Computed properties of Y3Ti2AlO9 (P-3m1)

Y3Ti2AlO9 was built from LaAlO3 (Pm-3m) by replacing 66.7% of the Al by Ti in an ordered pattern, then replacing La by Y.

We optimised the atoms and lattice with plane-wave PBE in VASP, keeping the symmetry. For comparison we relaxed it with the machine-learned potential MACE-MPA-0.

Computing times, on virtual CPUs of a shared server
Method | k-points | One run
PBE (VASP) | 7×7×5 | 2.9 min on 8 CPUs
MACE-MPA-0 | n/a | under 1 s on 1 CPU
One run is the wall time to compute the 15-atom cell from scratch, at fixed geometry with those k-points, plus any analysis of its bands, orbitals and charges, which differs between methods.

A machine-learned potential finds that this structure, once disturbed, distorts and gains at least 138 meV per atom. The density of states is a broadened average over interpolated bands, and can be 20% or more from the value at the Fermi level itself. PBE often misses the gap of magnetic compounds like this one. The spins were started parallel, and another order may lie lower.

The crystal is trigonal, P-3m1 (No. 164), with a = 5.384 Å, c = 6.755 Å. Its sites are O 6i (0.1647, 0.3294, 0.344), 3e (0, 1/2, 0); Ti 2d (1/3, 2/3, 0.165); Al 1b (0, 0, 1/2); Y 2d (2/3, 1/3, 0.360), 1a (0, 0, 0).

Formation energy (eV/atom): PBE gives −3.032, MACE-MPA-0 gives −3.184
Spin moment per atom (μB): PBE gives 0.06
Volume per atom (Å³): PBE gives 11.31, MACE-MPA-0 gives 11.32
Density of states within 0.4 eV of E_F (states/eV per atom): PBE gives 0.33

It has no band gap in PBE, and the states at the Fermi level are mainly Ti d and Y d.

At 0 K, MACE-MPA-0 finds it unstable, with imaginary vibration at the zone centre (down to 215i cm⁻¹).